Relaxed structures: YPt2Pd3

In YPt2Pd3, one Pt atom in 12 (next to 6 Pd and 6 Pt) was replaced by Zn or Ir. All runs used one cell of 36 atoms, in which the atoms and the lattice relaxed.

YPt2Pd3 (C2/m), relaxed in r2SCAN:
{"group": "C2/m", "cell": {"a": 9.81, "b": 5.662, "c": 7.819, "beta": 114.73}, "sites": [["Pd", "4i", 0.221, 0.5, 0.6722], ["Pd", "8j", 0.0243, 0.2547, 0.3278], ["Pt", "2a", 0, 0, 0], ["Pt", "2b", 0, 0.5, 0], ["Pt", "4e", 0.25, 0.25, 0], ["Y", "4i", 0.2192, 0, 0.6577]]}

YPt2Pd3 (C2/m), relaxed in PBEsol:
{"group": "C2/m", "cell": {"a": 9.743, "b": 5.624, "c": 7.74, "beta": 114.82}, "sites": [["Pd", "4i", 0.221, 0.5, 0.6726], ["Pd", "8j", 0.0242, 0.2549, 0.3275], ["Pt", "2a", 0, 0, 0], ["Pt", "2b", 0, 0.5, 0], ["Pt", "4e", 0.25, 0.25, 0], ["Y", "4i", 0.2191, 0, 0.6573]]}

Zn substituting for Pt (next to 6 Pd and 6 Pt) in YPt2Pd3 (C2/m), 1 in 12, relaxed in r2SCAN:
{"group": "C2/m", "cell": {"a": 9.824, "b": 17.015, "c": 7.799, "beta": 114.75}, "sites": [["Pd", "4i", 0.2206, 0.5, 0.6736], ["Pd", "8j", 0.0232, 0.0851, 0.3262], ["Pd", "8j", 0.0246, 0.2486, 0.3282], ["Pd", "8j", 0.0248, 0.4179, 0.3276], ["Pd", "8j", 0.2216, 0.1666, 0.6723], ["Pt", "2b", 0, 0.5, 0], ["Pt", "4e", 0.25, 0.25, 0], ["Pt", "4g", 0, 0.1664, 0], ["Pt", "4g", 0, 0.3331, 0], ["Pt", "8j", 0.2499, 0.0831, 0.9999], ["Y", "4i", 0.2189, 0, 0.6568], ["Y", "8j", 0.2198, 0.3334, 0.6589], ["Zn", "2a", 0, 0, 0]]}

Zn substituting for Pt (next to 6 Pd and 6 Pt) in YPt2Pd3 (C2/m), 1 in 12, relaxed in PBEsol:
{"group": "C2/m", "cell": {"a": 9.755, "b": 16.898, "c": 7.72, "beta": 114.82}, "sites": [["Pd", "4i", 0.2202, 0.5, 0.6738], ["Pd", "8j", 0.0229, 0.0853, 0.3259], ["Pd", "8j", 0.0244, 0.2485, 0.3278], ["Pd", "8j", 0.0247, 0.418, 0.3273], ["Pd", "8j", 0.2216, 0.1666, 0.6726], ["Pt", "2b", 0, 0.5, 0], ["Pt", "4e", 0.25, 0.25, 0], ["Pt", "4g", 0, 0.1666, 0], ["Pt", "4g", 0, 0.3331, 0], ["Pt", "8j", 0.2497, 0.4168, 0.0001], ["Y", "4i", 0.2185, 0, 0.6559], ["Y", "8j", 0.2196, 0.3334, 0.6584], ["Zn", "2a", 0, 0, 0]]}

Ir substituting for Pt (next to 6 Pd and 6 Pt) in YPt2Pd3 (C2/m), 1 in 12, relaxed in r2SCAN:
{"group": "C2/m", "cell": {"a": 9.796, "b": 16.963, "c": 7.818, "beta": 114.71}, "sites": [["Ir", "2a", 0, 0, 0], ["Pd", "4i", 0.2226, 0.5, 0.6733], ["Pd", "8j", 0.0234, 0.4183, 0.3275], ["Pd", "8j", 0.0243, 0.248, 0.327], ["Pd", "8j", 0.0247, 0.0842, 0.3268], ["Pd", "8j", 0.2207, 0.1663, 0.6726], ["Pt", "2b", 0, 0.5, 0], ["Pt", "4e", 0.25, 0.25, 0], ["Pt", "4g", 0, 0.1647, 0], ["Pt", "4g", 0, 0.3333, 0], ["Pt", "8j", 0.2472, 0.0825, 0.0002], ["Y", "4i", 0.2201, 0, 0.6584], ["Y", "8j", 0.2187, 0.333, 0.657]]}

Ir substituting for Pt (next to 6 Pd and 6 Pt) in YPt2Pd3 (C2/m), 1 in 12, relaxed in PBEsol:
{"group": "C2/m", "cell": {"a": 9.732, "b": 16.853, "c": 7.738, "beta": 114.81}, "sites": [["Ir", "2a", 0, 0, 0], ["Pd", "4i", 0.2227, 0.5, 0.6738], ["Pd", "8j", 0.0234, 0.4184, 0.3272], ["Pd", "8j", 0.0242, 0.248, 0.3267], ["Pd", "8j", 0.0244, 0.0843, 0.3264], ["Pd", "8j", 0.2207, 0.1663, 0.6729], ["Pt", "2b", 0, 0.5, 0], ["Pt", "4e", 0.25, 0.25, 0], ["Pt", "4g", 0, 0.165, 0], ["Pt", "4g", 0, 0.3333, 0], ["Pt", "8j", 0.2476, 0.0826, 0.0002], ["Y", "4i", 0.22, 0, 0.658], ["Y", "8j", 0.2185, 0.333, 0.6566]]}
